Orthorhombic TiNbAl2 from first principles

This crystal was modelled from TiAl (Pnma) by replacing 50% of the Ti by Nb in an ordered pattern.

Structure relaxed by r2SCAN in our DFT code. Relaxed separately: the hybrid HSE06 (our DFT code), PBEsol (our DFT code) and the machine-learned potential PET-OMAD-S.

Computing times, on virtual CPUs of a shared AMD EPYC server
Method | k-points | One run
r2SCAN (our DFT code) | 7×8×6 | 64 s on 1 CPU
r2SCAN (VASP) | 7×8×6 | not given
PBEsol (our DFT code) | 7×8×6 | 42 s on 1 CPU
rSCAN (VASP) | 7×8×6 | not given
r2SCAN-L (VASP) | 7×8×6 | not given
HSE12s (our DFT code) | 6×7×5 | 1.9 min on 2 CPUs
HSE06 (our DFT code) | 6×7×5 | 1.9 min on 2 CPUs
PET-OMAD-S | n/a | under 1 s on 1 CPU
One run is the wall time to compute the 8-atom cell from scratch, at fixed geometry with those k-points, plus any analysis of its bands, orbitals and charges, which differs between methods.

HSE06 tends to make a metal's bands too wide and its moments too large, so a GGA is often nearer to measurement. The density of states is a broadened average over interpolated bands, and can be 20% or more from the value at the Fermi level itself.

Formation energy (eV/atom): r2SCAN gives −0.377, HSE06 gives −0.396, PBEsol gives −0.326, PET-OMAD-S gives −0.320
Volume per atom (Å³): r2SCAN gives 16.36, HSE06 gives 16.23, PBEsol gives 16.11, PET-OMAD-S gives 16.14
Bulk modulus (GPa): HSE06 gives 142, PBEsol gives 137, PET-OMAD-S gives 125
Density of states within 0.4 eV of E_F (states/eV per atom): r2SCAN gives 0.60, HSE06 gives 0.46, PBEsol gives 0.67
Shear modulus (GPa): HSE06 gives 84, PBEsol gives 74, PET-OMAD-S gives 67
Debye temperature from elasticity (K): HSE06 gives 536, PBEsol gives 502, PET-OMAD-S gives 479

It has no band gap in r2SCAN, and the states at the Fermi level are mainly Ti d and Nb d. It has none in HSE12s or HSE06 either.

At 0 K, r2SCAN finds no imaginary vibration at the zone centre. Its r2SCAN energy of mixing from TiAl and NbAl in the Pnma structure is −8 meV/atom.

The crystal is orthorhombic (Pmn21). Its primitive cell in POSCAR format:
TiNbAl2
1.0
5.2242 0 0
0 4.5824 0
0 0 5.4654
Al Nb Ti
4 2 2
Direct
0.5848 0.25 0.1229
0.4058 0.75 0.8759
0.9152 0.75 0.6229
0.0942 0.25 0.3759
0.6173 0.25 0.6226
0.8827 0.75 0.1226
0.3896 0.75 0.3786
0.1104 0.25 0.8786